Crystal record: AcZn2PAs2N2 (Fmm2)

AcZn2PAs2N2 was derived from AcZn2PN4 (I-42m) by replacing 50% of the N by As in an ordered pattern.

How was it computed?
We optimised the atoms and lattice with plane-wave r2SCAN in our DFT code, keeping the symmetry. We then ran the hybrid HSE06 (our DFT code) and the hybrid HISS+SOC (our DFT code) on the result. For comparison we relaxed it with PBEsol (our DFT code).

Computing times, on virtual CPUs of a shared AMD EPYC server
Method | k-points | One run
r2SCAN (our DFT code) | 9×9×9 | 2.1 min on 2 CPUs
r2SCAN (VASP) | 9×9×9 | not given
PBEsol (our DFT code) | 9×9×9 | 2.8 min on 1 CPU
rSCAN (VASP) | 9×9×9 | not given
HSE06 (our DFT code) | 5×5×5 | 72 s on 4 CPUs
HISS+SOC (our DFT code) | 5×5×5 | 8.9 min on 16 CPUs
One run is the wall time to compute the 8-atom cell from scratch, at fixed geometry with those k-points, plus any analysis of its bands, orbitals and charges, which differs between methods.

The cell's proportions changed by 28% as it relaxed. A machine-learned potential finds that this structure, once disturbed, distorts and gains at least 86 meV per atom. The formation energy's elemental references include orthorhombic P. HISS is a doubly range-separated hybrid on PBE, with exact exchange only at middle range. The density of states is a broadened average over interpolated bands, and can be 20% or more from the value at the Fermi level itself.

Where are the atoms?
{"space_group": "Fmm2 (No. 42)", "abc_angstrom": [7.873, 9.725, 7.369], "angles": [90, 90, 90], "sites": [["N", "8d", 0.1784, 0, 0.3438], ["As", "8c", 0, 0.3056, 0.13], ["P", "4a", 0, 0, 0.4519], ["Zn", "8b", 0.25, 0.25, 0.2991], ["Ac", "4a", 0, 0, 0.0023]]}

What does the calculation predict?
Property | Method and value
Band gap (eV) | r2SCAN gives 0.12, HSE06 gives 0.47, PBEsol gives 0.00, HISS+SOC gives 0.56
Formation energy (eV/atom) | r2SCAN gives −0.483, PBEsol gives −0.390
Volume per atom (Å³) | r2SCAN gives 17.63, PBEsol gives 16.88
Density of states within 0.4 eV of E_F (states/eV per atom) | PBEsol gives 0.13

What is known of its stability?
At 0 K, the machine-learned potential PET-OMat-S finds it unstable, with imaginary vibration at the zone centre (down to 147i cm⁻¹).